Relaxed structures: Mg2Sn3ZnO6

In Mg2Sn3ZnO6, every Sn atom was replaced by Cu or Ge. Each began in the structure of Mg2Sn3ZnO6, and the atoms and the lattice relaxed within its symmetry.

Mg2Sn3ZnO6 (Pm), relaxed in rev-vdW-DF2 (VASP):
{"group": "Pm", "cell": {"a": 4.958, "b": 3.531, "c": 11.027, "beta": 90.29}, "sites": [["Mg", "1b", 0.5798, 0.5, 0.6852], ["Mg", "1b", 0.9089, 0.5, 0.0157], ["O", "1a", 0.0793, 0, 0.9878], ["O", "1a", 0.3157, 0, 0.3381], ["O", "1a", 0.7472, 0, 0.643], ["O", "1b", 0.1274, 0.5, 0.1749], ["O", "1b", 0.3664, 0.5, 0.529], ["O", "1b", 0.8153, 0.5, 0.8357], ["Sn", "1a", 0.0591, 0, 0.7845], ["Sn", "1a", 0.3692, 0, 0.1366], ["Sn", "1b", 0.0729, 0.5, 0.3847], ["Zn", "1a", 0.5588, 0, 0.4846]]}

Mg2Cu3ZnO6 (Pm), relaxed in rev-vdW-DF2 (VASP):
{"group": "Pm", "cell": {"a": 3.143, "b": 4.086, "c": 9.421, "beta": 96.77}, "sites": [["Cu", "1a", 0.4098, 0, 0.8429], ["Cu", "1a", 0.4878, 0, 0.1686], ["Cu", "1b", 0.0365, 0.5, 0.6627], ["Mg", "1b", 0.0697, 0.5, 0.3281], ["Mg", "1b", 0.9162, 0.5, 0.0027], ["O", "1a", 0.0803, 0, 0.6554], ["O", "1a", 0.1323, 0, 0.324], ["O", "1a", 0.8251, 0, 0.0085], ["O", "1b", 0.3595, 0.5, 0.851], ["O", "1b", 0.484, 0.5, 0.1651], ["O", "1b", 0.6652, 0.5, 0.4836], ["Zn", "1a", 0.5336, 0, 0.5074]]}

Mg2Ge3ZnO6 (Pm), unstable to distortion according to a learned potential, relaxed in rev-vdW-DF2 (VASP):
{"group": "Pm", "cell": {"a": 4.681, "b": 3.158, "c": 10.915, "beta": 94.88}, "sites": [["Ge", "1a", 0.0016, 0, 0.2169], ["Ge", "1a", 0.3235, 0, 0.8811], ["Ge", "1b", 0.1557, 0.5, 0.6077], ["Mg", "1b", 0.517, 0.5, 0.3061], ["Mg", "1b", 0.8495, 0.5, 0.9726], ["O", "1a", 0.0845, 0, 0.0134], ["O", "1a", 0.3699, 0, 0.6699], ["O", "1a", 0.7586, 0, 0.3489], ["O", "1b", 0.1054, 0.5, 0.8209], ["O", "1b", 0.3951, 0.5, 0.4779], ["O", "1b", 0.7705, 0.5, 0.1555], ["Zn", "1a", 0.6686, 0, 0.5291]]}

Mg2Ge3ZnO6 (Pm), held on the lattice of Mg2Sn3ZnO6, relaxed in r2SCAN+rVV10 (VASP):
{"group": "Pm", "cell": {"a": 4.899, "b": 3.453, "c": 10.954, "beta": 90.11}, "sites": [["Ge", "1a", 0.3325, 0, 0.1325], ["Ge", "1a", 0.9984, 0, 0.7848], ["Ge", "1b", 0.1375, 0.5, 0.3767], ["Mg", "1b", 0.5469, 0.5, 0.6863], ["Mg", "1b", 0.892, 0.5, 0.0238], ["O", "1a", 0.0681, 0, 0.0017], ["O", "1a", 0.3258, 0, 0.3322], ["O", "1a", 0.733, 0, 0.6565], ["O", "1b", 0.1445, 0.5, 0.1814], ["O", "1b", 0.4074, 0.5, 0.5113], ["O", "1b", 0.8063, 0.5, 0.8384], ["Zn", "1a", 0.6076, 0, 0.4744]]}

Mg2Ge3ZnO6 (Pm), held on the lattice of Mg2Sn3ZnO6, relaxed in rev-vdW-DF2 (VASP):
{"group": "Pm", "cell": {"a": 4.958, "b": 3.53, "c": 11.028, "beta": 90.29}, "sites": [["Ge", "1a", 0.0036, 0, 0.7846], ["Ge", "1a", 0.3395, 0, 0.1342], ["Ge", "1b", 0.1245, 0.5, 0.3732], ["Mg", "1b", 0.5602, 0.5, 0.6861], ["Mg", "1b", 0.9099, 0.5, 0.0207], ["O", "1a", 0.0736, 0, 0.0009], ["O", "1a", 0.3187, 0, 0.3328], ["O", "1a", 0.7313, 0, 0.6568], ["O", "1b", 0.1462, 0.5, 0.1805], ["O", "1b", 0.4011, 0.5, 0.5144], ["O", "1b", 0.8102, 0.5, 0.8382], ["Zn", "1a", 0.5811, 0, 0.4776]]}
